Relaxed structures: In3Ga2P3As2

The amount of Si in In3Ga2P3As2 was varied, by putting it in place of one P atom (site 2 of 3) in cells of 30 and 20 atoms. In each cell the atoms and the lattice relaxed.

In3Ga2P3As2 (R3m), relaxed in PBE (VASP):
{"group": "R3m", "cell": {"a": 4.156, "c": 50.876}, "sites": [["As", "3a", 0, 0, 0.6518], ["As", "3a", 0, 0, 0.8526], ["Ga", "3a", 0, 0, 0.0009], ["Ga", "3a", 0, 0, 0.2016], ["In", "3a", 0, 0, 0.3985], ["In", "3a", 0, 0, 0.5993], ["In", "3a", 0, 0, 0.8], ["P", "3a", 0, 0, 0.0477], ["P", "3a", 0, 0, 0.2485], ["P", "3a", 0, 0, 0.4491]]}

Si substituting for P (site 2 of 3) in In3Ga2P3As2 (R3m), 11.1% Si, relaxed in PBE (VASP):
30
Lattice="6.2443 3.6066 -0.0141 6.2431 -3.6044 -0.0283 2.1389 -1.235 -16.9707" pbc="T T T"
As 4.218 -2.436 -16.229
As 8.371 -2.436 -16.233
As 6.296 1.179 -16.218
In 4.212 -2.432 -13.559
In 8.371 -2.432 -13.561
In 6.293 1.177 -13.547
P 6.293 -3.633 -12.673
P 4.214 -0.034 -12.669
P 8.381 -0.026 -12.683
Ga 6.271 -3.621 -10.281
Ga 4.203 -0.032 -10.279
Ga 8.373 -0.018 -10.293
As 2.116 -1.222 -9.475
As 6.301 -1.215 -9.493
As 10.447 -1.242 -9.507
In 2.101 -1.213 -6.782
In 6.258 -1.215 -6.806
In 10.426 -1.205 -6.82
Si 4.197 -2.423 -5.913
P 8.352 -2.419 -5.935
P 6.272 1.187 -5.921
In 8.327 -2.402 -3.354
In 4.154 -2.398 -3.337
In 6.245 1.201 -3.34
P 6.247 -3.607 -2.448
P 4.166 0.002 -2.425
P 8.326 -0.003 -2.439
Ga 6.236 -3.6 -0.07
Ga 4.154 0.016 -0.051
Ga 8.308 0.001 -0.065

Si substituting for P (site 2 of 3) in In3Ga2P3As2 (R3m), 16.7% Si, relaxed in PBE (VASP):
20
Lattice="-4.1454 -0.0001 -0.0001 2.0727 3.59 0.0001 2.0721 1.1963 -34.3135" pbc="T T T"
Ga -2.074 1.196 -34.262
As 2.071 3.589 -33.439
In 2.072 3.59 -30.776
P -0.001 2.393 -29.866
Ga 0.001 2.394 -27.488
As -2.072 1.197 -26.681
In -2.072 1.197 -24.01
P 2.073 3.59 -23.108
In 2.072 3.59 -20.535
P 0 2.393 -19.642
Ga -0.002 2.392 -17.258
As -2.074 1.196 -16.457
In -2.073 1.196 -13.784
P 2.072 3.59 -12.887
Ga 2.074 3.591 -10.502
As 0.001 2.394 -9.684
In 0 2.393 -7.024
Si -2.073 1.197 -5.885
In -2.074 1.196 -3.269
P 2.072 3.589 -2.313
